Ti3Fe3As2P (P-6)

Ti3Fe3As2P was modelled from TiFeP (P-62m) by replacing 66.7% of the P by As in an ordered pattern.

How was it computed?
VASP relaxed the cell in r2SCAN, with PBE PAW potentials (P, Ti_sv, Fe, As), a 450 eV cutoff, Gaussian smearing of 0.1 eV. That geometry also served for the hybrid HSE06 (VASP). A copy was also relaxed with PBEsol (GPAW).

Computing times, on virtual CPUs of a shared Intel Xeon server
Method | k-points | One run
r2SCAN (VASP) | 6×6×9 | not given
r2SCAN (GPAW) | 6×6×9 | 2.2 min on 4 CPUs
PBEsol (GPAW) | 6×6×9 | 1.7 min on 2 CPUs
rSCAN (VASP) | 6×6×9 | not given
mBEEF (VASP) | 6×6×9 | not given
HSE06 (VASP) | 6×6×8 | not given
PBEsol+DMFT (w2dynamics) | 12×8×8 | not given
One run is the wall time to compute the 9-atom cell from scratch, at fixed geometry with those k-points, plus any analysis of its bands, orbitals and charges, which differs between methods. HSE06 (VASP) takes its exact exchange from every second k-point along each axis. DMFT's k-points and times are for primitive cells, which can have fewer atoms, and one run covers its bands and all the iterations of its loop.

The properties listed below are for a state with no moment on Fe. The formation energy's elemental references include orthorhombic P. HSE06 tends to make a metal's bands too wide and its moments too large, so a GGA is often nearer to measurement. The density of states is a broadened average over interpolated bands, and can be 20% or more from the value at the Fermi level itself.

What does the calculation predict?
Method | Formation energy (eV/atom) | Volume per atom (Å³) | Density of states within 0.4 eV of E_F (states/eV per atom)
r2SCAN | −0.690 | 12.90 | 0.70
HSE06 | n/a | n/a | 0.33
PBEsol | −0.888 | 12.77 | 0.80

It has no band gap in r2SCAN, and the states at the Fermi level are mainly Fe d and Ti d. It has none in HSE06 either. Dynamical mean-field theory (PBEsol+DMFT in w2dynamics; U = 6.6 eV and J = 0.82 eV on Fe d; U = 3.7 eV and J = 0.57 eV on Ti d; a static U of 2 eV on As p and 2 eV on P p) describes the paramagnet at 600 K. Such results depend on U and J, and some true Mott insulators stay metals. The paramagnet is a Fermi liquid. It has a mass enhancement of 1.5 and no large unscreened d moment.

What is known of its stability?
At 0 K, the machine-learned potential MACE-MPA-0 finds no imaginary vibration in a supercell of 72 atoms.

Where are the atoms?
The crystal is hexagonal (P-6). Its primitive cell in JSON:
{"lattice_angstrom": [[6.0426, 0.0, 0.0], [-3.0213, 5.233, 0.0], [0.0, 0.0, 3.6728]], "species": ["As", "As", "P", "Ti", "Ti", "Ti", "Fe", "Fe", "Fe"], "fractional": [[0.0, 0.0, 0.0], [0.6667, 0.3333, 0.5], [0.3333, 0.6667, 0.5], [0.4211, 0.9872, 0.0], [0.5661, 0.5789, 0.0], [0.0128, 0.4339, 0.0], [0.7453, 0.9871, 0.5], [0.2418, 0.2547, 0.5], [0.0129, 0.7582, 0.5]]}